Trigonal ZnPbCl6 from first principles

This crystal was derived from ZnSnCl6 (R-3; itself made from AlH3 by substitution) by replacing Sn by Pb.

How was it computed?
Structure relaxed by PBE in the program VASP. Also run on that structure: the hybrid HSE06@PBE (GPAW) and r2SCAN+D3(BJ) (GPAW). Relaxed separately: the machine-learned potential MACE-MPA-0.

Computing times, on virtual CPUs of a shared server
Method | k-points | One run
PBE (VASP) | 5×5×5 | not given
r2SCAN+D3(BJ) (GPAW) | 5×5×5 | 15 min on 2 CPUs
HSE06@PBE (GPAW) | 3×3×3 | 1.7 min on 2 CPUs
MACE-MPA-0 | n/a | under 1 s on 1 CPU
One run is the wall time to compute the 8-atom cell from scratch, at fixed geometry with those k-points, plus any analysis of its bands, orbitals and charges, which differs between methods.

Spin-orbit coupling is left out of the properties listed below, though the crystal holds Pb.

What does the calculation predict?
Property | Method and value
Band gap (eV) | PBE gives 0.80, HSE06@PBE gives 1.64, r2SCAN+D3(BJ) gives 1.04
Formation energy (eV/atom) | PBE gives −0.745, MACE-MPA-0 gives −0.852
Volume per atom (Å³) | PBE gives 25.82, MACE-MPA-0 gives 26.20
Bulk modulus (GPa) | PBE gives 20, MACE-MPA-0 gives 19
Harmonic-mean electron mass (m_e) | PBE gives 0.566, r2SCAN+D3(BJ) gives 0.632
Shear modulus (GPa) | PBE gives 12, MACE-MPA-0 gives 12
Debye temperature from elasticity (K) | PBE gives 195, MACE-MPA-0 gives 194

In PBE the gap is direct; the valence edge is mainly Cl p; the conduction edge is mainly Cl p and Pb s.

What is known of its stability?
At 0 K, PBE finds no imaginary vibration at the zone centre.

Where are the atoms?
The crystal is trigonal (R-3). Its primitive cell in extended XYZ format, in Å:
8
Lattice="3.2208 1.8596 5.7477 -3.2208 1.8596 5.7477 0 -3.7191 5.7477" pbc="T T T"
Cl -1.076 1.761 7.237
Cl 2.063 0.051 7.237
Cl 0.987 1.812 10.006
Cl -2.063 -0.051 10.006
Cl 1.076 -1.761 10.006
Cl -0.987 -1.812 7.237
Zn 0 0 8.622
Pb 0 0 0

Zn has 6 Cl at 2.49 Å; Pb has 6 Cl at 2.61 Å.